Relaxed structures: Nb4CoP

In Nb4CoP, every Nb atom was replaced by Mn or W. Each began in the structure of Nb4CoP, and the atoms and the lattice relaxed within its symmetry.

W4CoP (P4/mcc), held on the lattice of Nb4CoP, relaxed in PBE (VASP):
{"group": "P4/mcc", "cell": {"a": 6.13, "c": 5.011}, "sites": [["Co", "2a", 0, 0, 0.25], ["P", "2c", 0.5, 0.5, 0.25], ["W", "8m", 0.162, 0.3396, 0]]}
